Relaxed structures: Hf3Zr5N8

The Zr and Hf atoms of Hf3Zr5N8 were arranged in different patterns on the sites that they share. All patterns used one cell of 16 atoms with 8 of these sites, and the atoms and the lattice relaxed.

Hf3Zr5N8 (P3m1), relaxed in LDA (Quantum ESPRESSO):
{"group": "P3m1", "cell": {"a": 3.127, "c": 21.555}, "sites": [["Hf", "1a", 0, 0, 0.1866], ["Hf", "1c", "2/3", "1/3", 0.0627], ["Hf", "1c", "2/3", "1/3", 0.8132], ["N", "1b", "1/3", "2/3", 0.0014], ["N", "1b", "1/3", "2/3", 0.1245], ["N", "1b", "1/3", "2/3", 0.2477], ["N", "1b", "1/3", "2/3", 0.3739], ["N", "1b", "1/3", "2/3", 0.4999], ["N", "1b", "1/3", "2/3", 0.6258], ["N", "1b", "1/3", "2/3", 0.752], ["N", "1b", "1/3", "2/3", 0.8748], ["Zr", "1a", 0, 0, 0.437], ["Zr", "1a", 0, 0, 0.6884], ["Zr", "1a", 0, 0, 0.9379], ["Zr", "1c", "2/3", "1/3", 0.3114], ["Zr", "1c", "2/3", "1/3", 0.5627]]}

Hf3Zr5N8 (P-6m2), P-6m2 order with 38% unlike pairs, relaxed in LDA (Quantum ESPRESSO):
{"group": "P-6m2", "cell": {"a": 3.127, "c": 21.552}, "sites": [["Hf", "1f", "2/3", "1/3", 0.5], ["Hf", "2i", "2/3", "1/3", 0.2505], ["N", "2h", "1/3", "2/3", 0.063], ["N", "2h", "1/3", "2/3", 0.1892], ["N", "2h", "1/3", "2/3", 0.3121], ["N", "2h", "1/3", "2/3", 0.4386], ["Zr", "1e", "2/3", "1/3", 0], ["Zr", "2g", 0, 0, 0.1257], ["Zr", "2g", 0, 0, 0.3752]]}

Hf3Zr5N8 (P-6m2), P-6m2 order with 12% unlike pairs, relaxed in r2SCAN (VASP):
{"group": "P-6m2", "cell": {"a": 3.166, "c": 21.85}, "sites": [["Hf", "1b", 0, 0, 0.5], ["Hf", "2i", "2/3", "1/3", 0.3764], ["N", "2h", "1/3", "2/3", 0.063], ["N", "2h", "1/3", "2/3", 0.1891], ["N", "2h", "1/3", "2/3", 0.3157], ["N", "2h", "1/3", "2/3", 0.4384], ["Zr", "1a", 0, 0, 0], ["Zr", "2g", 0, 0, 0.2517], ["Zr", "2i", "2/3", "1/3", 0.1258]]}

Hf3Zr5N8 (P-6m2), P-6m2 order with 12% unlike pairs, relaxed in LDA (Quantum ESPRESSO):
{"group": "P-6m2", "cell": {"a": 3.126, "c": 21.558}, "sites": [["Hf", "1b", 0, 0, 0.5], ["Hf", "2i", "2/3", "1/3", 0.3761], ["N", "2h", "1/3", "2/3", 0.0629], ["N", "2h", "1/3", "2/3", 0.1889], ["N", "2h", "1/3", "2/3", 0.3151], ["N", "2h", "1/3", "2/3", 0.4383], ["Zr", "1a", 0, 0, 0], ["Zr", "2g", 0, 0, 0.2513], ["Zr", "2i", "2/3", "1/3", 0.1257]]}
